Relaxed structures: MnFeNi2

In MnFeNi2, one Mn atom in 8 was replaced by Ti or Cu. All runs used one cell of 32 atoms, in which the atoms and the lattice relaxed.

Ti substituting for Mn in MnFeNi2 (Pmmm), 1 in 8, spin-polarized, relaxed in PBEsol:
{"group": "Fmmm", "cell": {"a": 9.897, "b": 9.935, "c": 14.19}, "sites": [["Fe", "8d", 0.25, 0, 0.25], ["Fe", "8e", 0.25, 0.25, 0], ["Fe", "8f", 0.25, 0.25, 0.25], ["Fe", "8g", 0.2446, 0, 0], ["Mn", "4a", 0, 0, 0], ["Mn", "8c", 0, 0.25, 0.25], ["Mn", "8h", 0, 0.2413, 0], ["Mn", "8i", 0, 0, 0.2513], ["Ni", "32p", 0.1269, 0.1248, 0.126], ["Ni", "32p", 0.1269, 0.126, 0.3747], ["Ti", "4b", 0, 0, 0.5]]}

Cu substituting for Mn in MnFeNi2 (Pmmm), 1 in 8, spin-polarized, relaxed in PBEsol:
{"group": "Fmmm", "cell": {"a": 9.915, "b": 9.93, "c": 14.078}, "sites": [["Cu", "4b", 0, 0, 0.5], ["Fe", "8d", 0.25, 0, 0.25], ["Fe", "8e", 0.25, 0.25, 0], ["Fe", "8f", 0.25, 0.25, 0.25], ["Fe", "8g", 0.2484, 0, 0], ["Mn", "4a", 0, 0, 0], ["Mn", "8c", 0, 0.25, 0.25], ["Mn", "8h", 0, 0.247, 0], ["Mn", "8i", 0, 0, 0.2503], ["Ni", "32p", 0.1263, 0.1251, 0.3747], ["Ni", "32p", 0.1267, 0.1248, 0.1253]]}
